Computed properties of InAl4Sb5 (I-4m2)

The starting structure is that of AlSb (F-43m), with 1/5 of the Al replaced by In in one ordered arrangement.

The geometry is from HSE06 (our DFT code, 420 eV cutoff) under symmetry constraints. Single-point runs followed with the hybrid HISS+SOC (our DFT code). Values from r2SCAN (our DFT code) follow a separate relaxation.

Computing times, on virtual CPUs of a shared AMD EPYC server
Method | k-points | One run
HSE06 (our DFT code) | 6×6×6 | 60 s on 8 CPUs
HSE06 (VASP) | 4×4×4 | not given
r2SCAN (our DFT code) | 6×6×6 | 77 s on 1 CPU
revTPSS (VASP) | 6×6×6 | not given
MGGAC (VASP) | 6×6×6 | not given
HISS+SOC (our DFT code) | 4×4×4 | 4.3 min on 8 CPUs
One run is the wall time to compute the 10-atom cell from scratch, at fixed geometry with those k-points, plus any analysis of its bands, orbitals and charges, which differs between methods. Semilocal runs correct the energies, forces and stresses of HSE06 (VASP) and HISS+SOC (our DFT code) for a coarse k-mesh, and a single run's time leaves them out.

HISS is a doubly range-separated hybrid on PBE, with exact exchange only at middle range.

data_InAl4Sb5
_symmetry_space_group_name_H-M 'I-4m2'
_symmetry_Int_Tables_number 119
_cell_length_a 4.415
_cell_length_b 4.415
_cell_length_c 31.201
_cell_angle_alpha 90
_cell_angle_beta 90
_cell_angle_gamma 90
loop_
_atom_site_label
_atom_site_fract_x
_atom_site_fract_y
_atom_site_fract_z
Al1 0 0 0.3966
Al2 0 0 0.2012
In1 0 0 0
Sb1 0 0.5 0.0551
Sb2 0.5 0 0.1523
Sb3 0 0.5 0.25

Al has 4 Sb at 2.67 to 2.68 Å; In has 4 Sb at 2.80 Å.

At 0 K, PBEsol in our DFT code finds no imaginary vibration at the zone centre.

Property | HSE06 | r2SCAN | HISS+SOC
Band gap (eV) | 1.63 | 1.36 | 1.60
Formation energy (eV/atom) | −0.268 | −0.257 | n/a
Volume per atom (Å³) | 30.41 | 30.53 | n/a
Harmonic-mean electron mass (m_e) | n/a | 0.284 | n/a

In HSE06 the gap is direct; the valence edge is mainly Sb p. PBEsol in our DFT code disagrees on the formation energy, giving −0.105 eV/atom.